Relaxed structures: K2MnS2

The amount of Br in K2MnS2 was varied, by putting it in place of one S atom in cells of 20 and 10 atoms. In each cell the atoms and the lattice relaxed.

Br substituting for S in K2MnS2 (Ibam), 12.5% Br, spin-polarized, relaxed in PBEsol (VASP):
20
Lattice="3.4364 -6.282 -3.0171 -3.5165 -6.3239 3.015 -6.9536 -0.0443 -6.0323" pbc="T T T"
Mn -3.427 -6.184 -7.522
S -2.046 -4.983 -6.052
Br -5.06 -7.757 -6.034
K -5.925 -4.427 -6.032
S -5.625 -1.348 -5.962
Mn -3.407 -6.181 -4.562
K 1.025 -8.131 -3.101
S -2.207 -7.634 -3.089
S -4.884 -5.037 -3.083
K -2.384 -10.775 -3.017
K -7.993 -4.668 -3.033
K -1.123 -4.467 -3.004
K -4.511 -1.865 -3.024
K -5.858 -8.193 -2.933
S 1.991 -5.056 -2.948
Mn -3.496 -6.284 -1.565
K -1.402 -8.259 0.004
S -4.788 -7.616 0
S -2.182 -5.022 0.016
Mn -3.516 -6.288 1.581

Br substituting for S in K2MnS2 (Ibam), 25% Br, spin-polarized, relaxed in PBEsol (VASP):
10
Lattice="0 0 6.0371 7.1374 0.0893 0 3.6529 6.344 3.0186" pbc="T T T"
Mn 0.157 0.247 1.328
S 1.446 1.306 3.019
K 4.755 1.901 3.019
K 8.31 4.547 3.019
S 4.99 5.001 3.019
Mn 0.157 0.247 4.709
S 5.596 1.283 6.037
K 2.594 1.735 6.037
K 5.862 4.458 6.037
Br 9.296 5.009 6.037
